Relaxed structures: Mg2CdZnTe4

A uniaxial stress strained Mg2CdZnTe4 along [001]. Positive strain is tensile. Indices refer to the conventional cell of the ordered crystal (Cm). The atoms and the rest of the lattice relaxed, so that the only stress is the imposed one.

Mg2CdZnTe4 (Cm), relaxed in HSE06 (VASP):
{"group": "Cm", "cell": {"a": 16.785, "b": 4.522, "c": 7.84, "beta": 117.84}, "sites": [["Cd", "2a", 0.0018, 0, 0.3358], ["Mg", "2a", 0.2503, 0, 0.9174], ["Mg", "2a", 0.4966, 0, 0.8295], ["Te", "2a", 0.063, 0, 0.7365], ["Te", "2a", 0.0697, 0.5, 0.2304], ["Te", "2a", 0.3074, 0, 0.6316], ["Te", "2a", 0.3106, 0.5, 0.1528], ["Zn", "2a", 0.2505, 0.5, 0.4159]]}

Mg2CdZnTe4 (Cm), -0.5% uniaxial strain along [001], relaxed in HSE06 (VASP):
{"group": "Cm", "cell": {"a": 16.78, "b": 4.531, "c": 7.804, "beta": 117.7}, "sites": [["Cd", "2a", 0.4982, 0.5, 0.6639], ["Mg", "2a", 0.0036, 0.5, 0.1705], ["Mg", "2a", 0.2498, 0.5, 0.0829], ["Te", "2a", 0.1892, 0, 0.8482], ["Te", "2a", 0.1925, 0.5, 0.3692], ["Te", "2a", 0.4301, 0, 0.7685], ["Te", "2a", 0.4369, 0.5, 0.2621], ["Zn", "2a", 0.2496, 0, 0.5846]]}

Mg2CdZnTe4 (Cm), -0.5% uniaxial strain along [001], relaxed in PBEsol (VASP):
{"group": "Cm", "cell": {"a": 16.652, "b": 4.498, "c": 7.741, "beta": 117.56}, "sites": [["Cd", "2a", 0.4975, 0.5, 0.6623], ["Mg", "2a", 0.005, 0.5, 0.1715], ["Mg", "2a", 0.2489, 0.5, 0.0822], ["Te", "2a", 0.1879, 0, 0.845], ["Te", "2a", 0.1942, 0.5, 0.3743], ["Te", "2a", 0.4297, 0, 0.7672], ["Te", "2a", 0.4365, 0.5, 0.2615], ["Zn", "2a", 0.2502, 0, 0.5861]]}

Mg2CdZnTe4 (Cm), -0.5% uniaxial strain along [001], relaxed in r2SCAN (VASP):
{"group": "Cm", "cell": {"a": 16.772, "b": 4.525, "c": 7.787, "beta": 117.65}, "sites": [["Cd", "2a", 0.4979, 0.5, 0.663], ["Mg", "2a", 0.0042, 0.5, 0.1708], ["Mg", "2a", 0.2498, 0.5, 0.0831], ["Te", "2a", 0.1889, 0, 0.8477], ["Te", "2a", 0.1931, 0.5, 0.371], ["Te", "2a", 0.4295, 0, 0.7678], ["Te", "2a", 0.4368, 0.5, 0.2608], ["Zn", "2a", 0.2497, 0, 0.5858]]}

Mg2CdZnTe4 (Cm), -1% uniaxial strain along [001], relaxed in HSE06 (VASP):
{"group": "Cm", "cell": {"a": 16.774, "b": 4.541, "c": 7.765, "beta": 117.56}, "sites": [["Cd", "2a", 0.4982, 0.5, 0.6638], ["Mg", "2a", 0.0039, 0.5, 0.1705], ["Mg", "2a", 0.25, 0.5, 0.0832], ["Te", "2a", 0.189, 0, 0.8493], ["Te", "2a", 0.1925, 0.5, 0.3701], ["Te", "2a", 0.4299, 0, 0.7674], ["Te", "2a", 0.4369, 0.5, 0.2607], ["Zn", "2a", 0.2496, 0, 0.585]]}

Mg2CdZnTe4 (Cm), -1% uniaxial strain along [001], relaxed in PBEsol (VASP):
{"group": "Cm", "cell": {"a": 16.647, "b": 4.508, "c": 7.702, "beta": 117.41}, "sites": [["Cd", "2a", 0.4974, 0.5, 0.662], ["Mg", "2a", 0.0053, 0.5, 0.1717], ["Mg", "2a", 0.2491, 0.5, 0.0824], ["Te", "2a", 0.1877, 0, 0.846], ["Te", "2a", 0.1942, 0.5, 0.3753], ["Te", "2a", 0.4296, 0, 0.7661], ["Te", "2a", 0.4365, 0.5, 0.2599], ["Zn", "2a", 0.2502, 0, 0.5865]]}

Mg2CdZnTe4 (Cm), -1% uniaxial strain along [001], relaxed in r2SCAN (VASP):
{"group": "Cm", "cell": {"a": 16.766, "b": 4.535, "c": 7.748, "beta": 117.5}, "sites": [["Cd", "2a", 0.498, 0.5, 0.6632], ["Mg", "2a", 0.0044, 0.5, 0.1709], ["Mg", "2a", 0.2501, 0.5, 0.0834], ["Te", "2a", 0.1888, 0, 0.8487], ["Te", "2a", 0.193, 0.5, 0.3718], ["Te", "2a", 0.4293, 0, 0.7666], ["Te", "2a", 0.4368, 0.5, 0.2596], ["Zn", "2a", 0.2497, 0, 0.5858]]}

Mg2CdZnTe4 (Cm), -1.5% uniaxial strain along [001], relaxed in HSE06 (VASP):
{"group": "Cm", "cell": {"a": 16.768, "b": 4.551, "c": 7.725, "beta": 117.41}, "sites": [["Cd", "2a", 0.4982, 0.5, 0.6637], ["Mg", "2a", 0.0041, 0.5, 0.1705], ["Mg", "2a", 0.2502, 0.5, 0.0836], ["Te", "2a", 0.1888, 0, 0.8504], ["Te", "2a", 0.1925, 0.5, 0.3711], ["Te", "2a", 0.4297, 0, 0.7661], ["Te", "2a", 0.4369, 0.5, 0.2592], ["Zn", "2a", 0.2496, 0, 0.5854]]}

Mg2CdZnTe4 (Cm), -1.5% uniaxial strain along [001], relaxed in PBEsol (VASP):
{"group": "Cm", "cell": {"a": 16.64, "b": 4.519, "c": 7.663, "beta": 117.25}, "sites": [["Cd", "2a", 0.4974, 0.5, 0.6617], ["Mg", "2a", 0.0056, 0.5, 0.1718], ["Mg", "2a", 0.2493, 0.5, 0.0826], ["Te", "2a", 0.1874, 0, 0.8472], ["Te", "2a", 0.1942, 0.5, 0.3764], ["Te", "2a", 0.4294, 0, 0.765], ["Te", "2a", 0.4364, 0.5, 0.2582], ["Zn", "2a", 0.2503, 0, 0.5871]]}

Mg2CdZnTe4 (Cm), -1.5% uniaxial strain along [001], relaxed in r2SCAN (VASP):
{"group": "Cm", "cell": {"a": 16.759, "b": 4.545, "c": 7.709, "beta": 117.35}, "sites": [["Cd", "2a", 0.002, 0, 0.3366], ["Mg", "2a", 0.2497, 0, 0.9165], ["Mg", "2a", 0.4954, 0, 0.8289], ["Te", "2a", 0.0632, 0, 0.7416], ["Te", "2a", 0.0709, 0.5, 0.2344], ["Te", "2a", 0.3071, 0, 0.6275], ["Te", "2a", 0.3114, 0.5, 0.1504], ["Zn", "2a", 0.2503, 0.5, 0.4142]]}

Mg2CdZnTe4 (Cm), -1.5% uniaxial strain along [001], other dimensions held, relaxed in HSE06 (VASP):
{"group": "Cm", "cell": {"a": 16.729, "b": 4.519, "c": 7.725, "beta": 117.47}, "sites": [["Cd", "2a", 0.4983, 0.5, 0.664], ["Mg", "2a", 0.0042, 0.5, 0.1706], ["Mg", "2a", 0.2502, 0.5, 0.0835], ["Te", "2a", 0.1889, 0, 0.8494], ["Te", "2a", 0.1925, 0.5, 0.3702], ["Te", "2a", 0.4297, 0, 0.7672], ["Te", "2a", 0.4367, 0.5, 0.2601], ["Zn", "2a", 0.2496, 0, 0.5851]]}

Mg2CdZnTe4 (Cm), -1.5% uniaxial strain along [001], other dimensions held, relaxed in PBEsol (VASP):
{"group": "Cm", "cell": {"a": 16.606, "b": 4.488, "c": 7.663, "beta": 117.35}, "sites": [["Cd", "2a", 0.4975, 0.5, 0.662], ["Mg", "2a", 0.0057, 0.5, 0.172], ["Mg", "2a", 0.2492, 0.5, 0.0826], ["Te", "2a", 0.1875, 0, 0.8461], ["Te", "2a", 0.1942, 0.5, 0.3754], ["Te", "2a", 0.4293, 0, 0.7661], ["Te", "2a", 0.4363, 0.5, 0.2591], ["Zn", "2a", 0.2503, 0, 0.5867]]}

Mg2CdZnTe4 (Cm), -1.5% uniaxial strain along [001], other dimensions held, relaxed in r2SCAN (VASP):
{"group": "Cm", "cell": {"a": 16.723, "b": 4.515, "c": 7.709, "beta": 117.43}, "sites": [["Cd", "2a", 0.4982, 0.5, 0.3324], ["Mg", "2a", 0.0046, 0.5, 0.8379], ["Mg", "2a", 0.2503, 0.5, 0.4172], ["Te", "2a", 0.1887, 0, 0.529], ["Te", "2a", 0.1929, 0.5, 0.0144], ["Te", "2a", 0.429, 0, 0.0912], ["Te", "2a", 0.4367, 0.5, 0.6138], ["Zn", "2a", 0.2496, 0, 0.9141]]}
